Relaxed structures: TaNb2N3

The Nb and Ta atoms of TaNb2N3 were arranged in different patterns on the sites that they share. All patterns used one cell of 12 atoms with 6 of these sites, and the atoms and the lattice relaxed.

TaNb2N3 (Cmcm), Cmcm order with 56% unlike pairs, relaxed in PBE (Quantum ESPRESSO):
{"group": "Cmcm", "cell": {"a": 2.977, "b": 15.476, "c": 5.584}, "sites": [["N", "4b", 0, 0.5, 0], ["N", "8f", 0, 0.1659, 0.0021], ["Nb", "4c", 0, 0.0556, 0.75], ["Nb", "4c", 0, 0.2783, 0.25], ["Ta", "4c", 0, 0.3895, 0.75]]}

TaNb2N3 (Cmcm), Cmcm order with 44% unlike pairs, relaxed in PBE (Quantum ESPRESSO):
{"group": "Cmcm", "cell": {"a": 2.976, "b": 15.482, "c": 5.584}, "sites": [["N", "4b", 0, 0.5, 0], ["N", "8f", 0, 0.1659, 0.0009], ["Nb", "4c", 0, 0.2776, 0.75], ["Nb", "4c", 0, 0.3885, 0.25], ["Ta", "4c", 0, 0.0562, 0.25]]}

TaNb2N3 (Cmcm), Cmcm order with 33% unlike pairs, relaxed in PBE (Quantum ESPRESSO):
{"group": "Cmcm", "cell": {"a": 2.977, "b": 15.479, "c": 5.584}, "sites": [["N", "4b", 0, 0.5, 0], ["N", "8f", 0, 0.1681, 0.5012], ["Nb", "4c", 0, 0.0551, 0.75], ["Nb", "4c", 0, 0.389, 0.75], ["Ta", "4c", 0, 0.2773, 0.25]]}
